GeSn5O6 (Cm)

This crystal was modelled from CdSn5O6 (Cm; itself made from SnO by substitution) by replacing Cd by Ge.

The geometry is from PBE (VASP, 520 eV cutoff) under symmetry constraints. Single-point runs followed with the hybrid HSE06@PBE (GPAW) and LAK (VASP). Values from the machine-learned potential MACE-MPA-0 follow a separate relaxation.

Computing times, on virtual CPUs of a shared server
Method | k-points | One run
PBE (VASP) | 7×7×5 | not given
LAK (VASP) | 7×7×5 | not given
HSE06@PBE (GPAW) | 4×4×3 | 11 min on 8 CPUs
MACE-MPA-0 | n/a | under 1 s on 1 CPU
One run is the wall time to compute the 12-atom cell from scratch, at fixed geometry with those k-points, plus any analysis of its bands, orbitals and charges, which differs between methods.

Property | Method and value
Band gap (eV) | PBE gives 0.61, HSE06@PBE gives 1.13, LAK gives 0.85
Formation energy (eV/atom) | PBE gives −1.249, MACE-MPA-0 gives −1.373
Volume per atom (Å³) | PBE gives 18.29, MACE-MPA-0 gives 18.66
Harmonic-mean electron mass (m_e) | PBE gives 0.313
Harmonic-mean hole mass (m_e) | PBE gives 1.52

In PBE the gap is indirect; the valence edge is mainly O p and Sn s; the conduction edge is mainly Sn p.

At 0 K, MACE-MPA-0 finds a vibration that is very soft or unstable.

The crystal is monoclinic (Cm). Its primitive cell in POSCAR format:
GeSn5O6
1.0
-5.6792 -2.7062 -0.1461
-5.6792 2.7062 -0.1461
1.9951 0 -7.0887
O Ge Sn
6 1 5
Direct
0.0023 0.4919 0.997
0.4919 0.0023 0.997
0.3297 0.8399 0.6711
0.8399 0.3297 0.6711
0.6646 0.1646 0.3353
0.1646 0.6646 0.3353
0.1009 0.1009 0.8989
0.4113 0.4113 0.0906
0.4221 0.4221 0.5836
0.7451 0.7451 0.7557
0.7516 0.7516 0.2432
0.0761 0.0761 0.4212

Sn has 4 O at 2.24 to 2.27 Å; Ge has 4 O at 2.11 Å.